Computed properties of In8Sb2AsP3 (Pm)

In8Sb2AsP3 was modelled from Sn4BiP2 (R-3m) by replacing 25% of the P by As in an ordered pattern, then replacing Sn by In, then replacing Bi by Sb.

How was it computed?
Structure relaxed by r2SCAN in a DFT program. Relaxed separately: the hybrid HSE06 and PBEsol.

Computing times, on virtual CPUs of a shared AMD EPYC server
Method | k-points | One run
r2SCAN | 8×5×3 | 3.8 min on 1 CPU
PBEsol | 8×5×3 | 2.4 min on 1 CPU
r2SCAN+rVV10 | 8×5×3 | 68 s on 2 CPUs
HSE06 | 8×5×3 | 2.9 min on 8 CPUs
One run is the wall time to compute the 14-atom cell from scratch, at fixed geometry with those k-points, plus any analysis of its bands, orbitals and charges, which differs between methods.

The formation energy's elemental references include orthorhombic P. HSE06 tends to make a metal's bands too wide and its moments too large, so a GGA is often nearer to measurement. The density of states is a broadened average over interpolated bands, and can be 20% or more from the value at the Fermi level itself.

Where are the atoms?
The crystal is monoclinic (Pm). Its primitive cell in fractional coordinates:
a, b, c = 4.019, 6.949, 12.472 Å; α, β, γ = 100.81°, 90°, 90°
As 0.5 0.9261 0.2868
P 0 0.4261 0.2861
P 0 0.5742 0.7155
P 0.5 0.0739 0.7125
In 0 0.1441 0.4124
In 0.5 0.6272 0.41
In 0.5 0.3677 0.594
In 0 0.864 0.5916
In 0 0.2783 0.8366
In 0.5 0.783 0.8386
In 0.5 0.2237 0.1602
In 0 0.7124 0.1579
Sb 0 0.0011 0.9993
Sb 0.5 0.4984 0.9985

What does the calculation predict?
Property | r2SCAN | HSE06 | PBEsol
Formation energy (eV/atom) | −0.109 | −0.049 | −0.040
Volume per atom (Å³) | 24.44 | 24.36 | 23.81
Bulk modulus (GPa) | 58 | n/a | 60
Density of states within 0.4 eV of E_F (states/eV per atom) | 0.32 | 0.28 | 0.35
Shear modulus (GPa) | 26 | n/a | 26

It has no band gap in r2SCAN. It has none in HSE06 either. The tight-binding model GFN1-xTB has no result, as it failed a test of convergence.

What is known of its stability?
At 0 K, PBEsol finds no imaginary vibration at the zone centre.